Crystal record: Sc4RuPd3 (P4/mmm)

The starting structure is a calculated one from the Alexandria database (agm005921748).

Method
The geometry is from r2SCAN (our DFT code, 500 eV cutoff) under symmetry constraints. Single-point runs followed with the hybrid HSE06 (our DFT code). Values from PBEsol (our DFT code) and the machine-learned potential SevenNet-0 follow a separate relaxation.

Computing times, on virtual CPUs of a shared AMD EPYC server
Method | k-points | One run
r2SCAN (our DFT code) | 11×11×3 | 42 s on 1 CPU
r2SCAN (VASP) | 11×11×3 | not given
PBEsol (our DFT code) | 11×11×3 | 31 s on 1 CPU
r2SCAN (our DFT code, second run) | 11×11×3 | 30 s on 1 CPU
HSE06 (our DFT code) | 10×10×3 | 48 s on 6 CPUs
HISS (our DFT code) | 10×10×3 | 47 s on 6 CPUs
SevenNet-0 | n/a | under 1 s on 1 CPU
One run is the wall time to compute the 8-atom cell from scratch, at fixed geometry with those k-points, plus any analysis of its bands, orbitals and charges, which differs between methods.

HSE06 tends to make a metal's bands too wide and its moments too large, so a GGA is often nearer to measurement. The density of states is a broadened average over interpolated bands, and can be 20% or more from the value at the Fermi level itself.

Properties
Property | r2SCAN | HSE06 | PBEsol | SevenNet-0
Formation energy (eV/atom) | −0.895 | n/a | −0.844 | −0.867
Volume per atom (Å³) | 17.42 | n/a | 16.99 | 17.85
Bulk modulus (GPa) | n/a | n/a | 132 | 124
Density of states at E_F (states/eV per atom) | 0.51 | 0.44 | 0.54 | n/a
Shear modulus (GPa) | n/a | n/a | 44 | 16
Debye temperature from elasticity (K) | n/a | n/a | 318 | 194
Highest phonon at Γ (cm⁻¹) | n/a | n/a | 315 | 224

It has no band gap in r2SCAN. It has none in HSE06 or HISS either.

Stability
At 0 K, PBEsol finds no imaginary vibration at the zone centre.

Structure
Tetragonal, P4/mmm (No. 123), with a = 3.268 Å, c = 13.048 Å
Sc 2g (0, 0, 0.1170), 2g (0, 0, 0.3728)
Ru 1c (1/2, 1/2, 0)
Pd 1d (1/2, 1/2, 1/2), 2h (1/2, 1/2, 0.2492)